InCuHfSeS2 (P21/m)

This crystal was derived from InCuHfSe3 (P21/m) by replacing 66.7% of the Se by S in an ordered pattern.

Structure relaxed by r2SCAN in the program VASP. Also run on that structure: the hybrid HSE06 (VASP). Relaxed separately: PBEsol (VASP) and the machine-learned potential PET-OMat-S.

Computing times, on virtual CPUs of a shared AMD EPYC server
Method | k-points | One run
r2SCAN (VASP) | 3×7×3 | not given
r2SCAN (GPAW) | 3×7×3 | 14 min on 8 CPUs
PBEsol (VASP) | 3×7×3 | not given
SCAN+rVV10 (VASP) | 3×7×3 | not given
HSE06 (VASP) | 2×4×2 | not given
PET-OMat-S | n/a | under 1 s on 1 CPU
One run is the wall time to compute the 12-atom cell from scratch, at fixed geometry with those k-points, plus any analysis of its bands, orbitals and charges, which differs between methods.

The formation energy's elemental references include the S8 molecule.

The crystal is monoclinic (P21/m). Its primitive cell in fractional coordinates:
a, b, c = 8.76, 3.748, 8.925 Å; α, β, γ = 90°, 110.33°, 90°
Cu 0.0803 0.75 0.0996
Cu 0.9197 0.25 0.9004
S 0.131 0.75 0.3695
S 0.869 0.25 0.6305
S 0.7922 0.75 0.9632
S 0.2078 0.25 0.0368
Se 0.5354 0.75 0.3384
Se 0.4646 0.25 0.6616
In 0.2105 0.75 0.7553
In 0.7895 0.25 0.2447
Hf 0.6905 0.75 0.6676
Hf 0.3095 0.25 0.3324

At 0 K, PET-OMat-S finds no imaginary vibration in a supercell of 24 atoms. Its r2SCAN energy of mixing from InCuHfSe3 and InCuHfS3 in the P21/m structure is +11 meV/atom.

Property | Method and value
Band gap (eV) | r2SCAN gives 0.81, HSE06 gives 1.18, PBEsol gives 0.24
Formation energy (eV/atom) | r2SCAN gives −1.036, PBEsol gives −0.902, PET-OMat-S gives −0.893
Volume per atom (Å³) | r2SCAN gives 22.90, PBEsol gives 21.74, PET-OMat-S gives 23.31
Bulk modulus (GPa) | PET-OMat-S gives 35
Harmonic-mean hole mass (m_e) | r2SCAN gives 0.43

In r2SCAN the gap is direct; the valence edge is mainly Se p, S p and In s; the conduction edge is mainly Hf d.